Relaxed structures: AlBSb2

Hydrostatic pressure was applied to AlBSb2. The atoms and the lattice relaxed at each pressure.

AlBSb2 (Pmma), unstable to distortion according to a learned potential, relaxed in rev-vdW-DF2 (VASP):
{"group": "Pmma", "cell": {"a": 7.046, "b": 4.031, "c": 7.272}, "sites": [["Al", "2f", 0.25, 0.5, 0.4543], ["B", "2e", 0.25, 0, 0.9618], ["Sb", "2e", 0.25, 0, 0.6649], ["Sb", "2f", 0.25, 0.5, 0.0974]]}

AlBSb2 (Pmma), at 1.5 GPa, relaxed in rev-vdW-DF2 (VASP):
{"group": "Pmma", "cell": {"a": 5.366, "b": 4.42, "c": 7.234}, "sites": [["Al", "2f", 0.25, 0.5, 0.4688], ["B", "2e", 0.25, 0, 0.9881], ["Sb", "2e", 0.25, 0, 0.68], ["Sb", "2f", 0.25, 0.5, 0.0951]]}

AlBSb2 (Pmma), at 3 GPa, relaxed in rev-vdW-DF2 (VASP):
{"group": "Pmma", "cell": {"a": 5.287, "b": 4.395, "c": 7.221}, "sites": [["Al", "2f", 0.25, 0.5, 0.4686], ["B", "2e", 0.25, 0, 0.9894], ["Sb", "2e", 0.25, 0, 0.6812], ["Sb", "2f", 0.25, 0.5, 0.0966]]}

AlBSb2 (Pmma), at 6 GPa, relaxed in rev-vdW-DF2 (VASP):
{"group": "Pmma", "cell": {"a": 5.022, "b": 4.426, "c": 7.214}, "sites": [["Al", "2f", 0.25, 0.5, 0.4692], ["B", "2e", 0.25, 0, 0.995], ["Sb", "2e", 0.25, 0, 0.6838], ["Sb", "2f", 0.25, 0.5, 0.1009]]}
